Relaxed structures: SnSi3Ge4

One point defect at a time was put into SnSi3Ge4: Si vacancy (site 1 of 3); Ge vacancy (next to 1 Ge and 3 Sn); F interstitial. The perfect cell has 32 atoms. Its lattice was held, and the atoms relaxed.

SnSi3Ge4 (P3m1), relaxed in PBEsol (GPAW):
{"group": "P3m1", "cell": {"a": 4.009, "c": 13.248}, "sites": [["Ge", "1a", 0, 0, 0.6652], ["Ge", "1b", "1/3", "2/3", 0.0838], ["Ge", "1b", "1/3", "2/3", 0.4187], ["Ge", "1b", "1/3", "2/3", 0.6027], ["Si", "1a", 0, 0, 0.8487], ["Si", "1b", "1/3", "2/3", 0.9017], ["Si", "1c", "2/3", "1/3", 0.1418], ["Sn", "1c", "2/3", "1/3", 0.3376]]}

A neutral Si vacancy (site 1 of 3) in SnSi3Ge4 (P3m1), 32-atom cell, relaxed in PBEsol (GPAW):
{"group": "P3m1", "cell": {"a": 8.018, "c": 13.248}, "sites": [["Ge", "1b", "1/3", "2/3", 0.0423], ["Ge", "1b", "1/3", "2/3", 0.4234], ["Ge", "1b", "1/3", "2/3", 0.6079], ["Ge", "1c", "2/3", "1/3", 0.6669], ["Ge", "3d", 0.1658, 0.3316, 0.6723], ["Ge", "3d", 0.3336, 0.1668, 0.6038], ["Ge", "3d", 0.3369, 0.1684, 0.0872], ["Ge", "3d", 0.3369, 0.1685, 0.4181], ["Si", "1a", 0, 0, 0.1411], ["Si", "1c", "2/3", "1/3", 0.8508], ["Si", "3d", 0.0156, 0.5078, 0.1343], ["Si", "3d", 0.1652, 0.3304, 0.8558], ["Si", "3d", 0.333, 0.1665, 0.9055], ["Sn", "1a", 0, 0, 0.3375], ["Sn", "3d", 0.0059, 0.5029, 0.3325]]}

A neutral Ge vacancy (next to 1 Ge and 3 Sn) in SnSi3Ge4 (P3m1), 32-atom cell, relaxed in PBEsol (GPAW):
{"group": "P3m1", "cell": {"a": 8.018, "c": 13.248}, "sites": [["Ge", "1b", "1/3", "2/3", 0.0822], ["Ge", "1b", "1/3", "2/3", 0.5716], ["Ge", "1c", "2/3", "1/3", 0.6646], ["Ge", "3d", 0.1736, 0.3472, 0.6605], ["Ge", "3d", 0.3295, 0.1647, 0.6023], ["Ge", "3d", 0.3336, 0.1668, 0.0873], ["Ge", "3d", 0.3471, 0.1735, 0.4175], ["Si", "1a", 0, 0, 0.1456], ["Si", "1b", "1/3", "2/3", 0.9003], ["Si", "1c", "2/3", "1/3", 0.8491], ["Si", "3d", 0.003, 0.5015, 0.1461], ["Si", "3d", 0.1671, 0.3343, 0.8466], ["Si", "3d", 0.3328, 0.1664, 0.9026], ["Sn", "1a", 0, 0, 0.3427], ["Sn", "3d", 0.0595, 0.5298, 0.3454]]}

A neutral F interstitial in SnSi3Ge4 (P3m1), 32-atom cell, relaxed in PBEsol (GPAW):
{"group": "P3m1", "cell": {"a": 8.018, "c": 13.248}, "sites": [["F", "1a", 0, 0, 0.2478], ["Ge", "1a", 0, 0, 0.665], ["Ge", "1c", "2/3", "1/3", 0.0813], ["Ge", "1c", "2/3", "1/3", 0.4192], ["Ge", "1c", "2/3", "1/3", 0.6016], ["Ge", "3d", 0.1663, 0.3326, 0.0844], ["Ge", "3d", 0.167, 0.3341, 0.4203], ["Ge", "3d", 0.1674, 0.3347, 0.6029], ["Ge", "3d", 0.5003, 0.0007, 0.6658], ["Si", "1a", 0, 0, 0.8488], ["Si", "1b", "1/3", "2/3", 0.1406], ["Si", "1c", "2/3", "1/3", 0.9007], ["Si", "3d", 0.0001, 0.5001, 0.8484], ["Si", "3d", 0.167, 0.334, 0.9025], ["Si", "3d", 0.3354, 0.1677, 0.1403], ["Sn", "1b", "1/3", "2/3", 0.3369], ["Sn", "3d", 0.3291, 0.1645, 0.3345]]}
